Trigonal BeCd4SSe4 from first principles

The starting structure is that of CdSe (F-43m), with 1/5 of the Cd replaced by Be and 1/5 of the Se replaced by S in one ordered arrangement.

Structure relaxed by HSE06 in our DFT code. Relaxed separately: r2SCAN (our DFT code) and the machine-learned potential PET-OMAD-S+D3(BJ).

Computing times, on virtual CPUs of a shared AMD EPYC server
Method | k-points | One run
HSE06 (our DFT code) | 8×8×8 | 1.7 min on 16 CPUs
HSE06 (VASP) | 4×4×4 | not given
r2SCAN (our DFT code) | 8×8×8 | 2.5 min on 2 CPUs
r2SCAN+D3(BJ) (our DFT code) | 8×8×8 | 89 s on 2 CPUs
r2SCAN-L (VASP) | 8×8×8 | not given
N12-SX (VASP) | 4×4×4 | not given
PET-OMAD-S+D3(BJ) | n/a | under 1 s on 1 CPU
One run is the wall time to compute the 10-atom cell from scratch, at fixed geometry with those k-points, plus any analysis of its bands, orbitals and charges, which differs between methods. Semilocal runs correct the energies, forces and stresses of HSE06 (VASP) and N12-SX (VASP) for a coarse k-mesh, and a single run's time leaves them out.

The formation energy's elemental references include the S8 molecule.

The crystal is trigonal (R3m). Its primitive cell in JSON:
{"lattice_angstrom": [[4.1606, 0.0, 0.0], [-2.0803, -3.6032, 0.0], [0.0, 2.4021, -17.2385]], "species": ["Be", "S", "Se", "Se", "Se", "Se", "Cd", "Cd", "Cd", "Cd"], "fractional": [[0.2001, 0.4003, 0.6004], [0.9469, 0.8938, 0.8408], [0.3493, 0.6986, 0.0479], [0.7537, 0.5074, 0.2612], [0.1577, 0.3154, 0.4732], [0.5453, 0.0905, 0.6358], [0.9957, 0.9914, 0.9871], [0.4001, 0.8003, 0.2004], [0.8046, 0.6091, 0.4136], [0.5965, 0.1931, 0.7896]]}

At 0 K, PET-OMAD-S+D3(BJ) finds no imaginary vibration in a supercell of 40 atoms.

Method | Band gap (eV) | Formation energy (eV/atom) | Volume per atom (Å³) | Bulk modulus (GPa)
HSE06 | 1.76 | −0.725 | 25.84 | n/a
r2SCAN | 1.30 | −0.736 | 25.77 | n/a
PET-OMAD-S+D3(BJ) | n/a | −0.507 | 24.34 | 60

In HSE06 the gap is direct; the valence edge is mainly Se p; the conduction edge is mainly Cd s and Se s. PBEsol in our DFT code disagrees on the band gap, giving 0.76 eV.